Relaxed structures: NaAgGa2Te4

In NaAgGa2Te4, every Te atom was replaced by S or Se. Each began in the structure of NaAgGa2Te4, and the atoms and the lattice relaxed within its symmetry.

NaAgGa2Te4 (I-42m), relaxed in HSE06 (VASP):
{"group": "I-42m", "cell": {"a": 6.078, "c": 14.027}, "sites": [["Ag", "2b", 0, 0, 0.5], ["Ga", "4d", 0, 0.5, 0.25], ["Na", "2a", 0, 0, 0], ["Te", "8i", 0.2406, 0.2406, 0.6391]]}

NaAgGa2S4 (I-42m), relaxed in PBEsol (GPAW):
{"group": "I-42m", "cell": {"a": 5.284, "c": 12.604}, "sites": [["Ag", "2b", 0, 0, 0.5], ["Ga", "4d", 0, 0.5, 0.25], ["Na", "2a", 0, 0, 0], ["S", "8i", 0.2402, 0.2402, 0.6419]]}

NaAgGa2Se4 (I-42m), relaxed in PBEsol (GPAW):
{"group": "I-42m", "cell": {"a": 5.559, "c": 13.144}, "sites": [["Ag", "2b", 0, 0, 0.5], ["Ga", "4d", 0, 0.5, 0.25], ["Na", "2a", 0, 0, 0], ["Se", "8i", 0.2405, 0.2405, 0.6401]]}

NaAgGa2Se4 (I-42m), relaxed in r2SCAN (VASP):
{"group": "I-42m", "cell": {"a": 5.558, "c": 13.252}, "sites": [["Ag", "2b", 0, 0, 0.5], ["Ga", "4d", 0, 0.5, 0.25], ["Na", "2a", 0, 0, 0], ["Se", "8i", 0.2436, 0.2436, 0.6419]]}
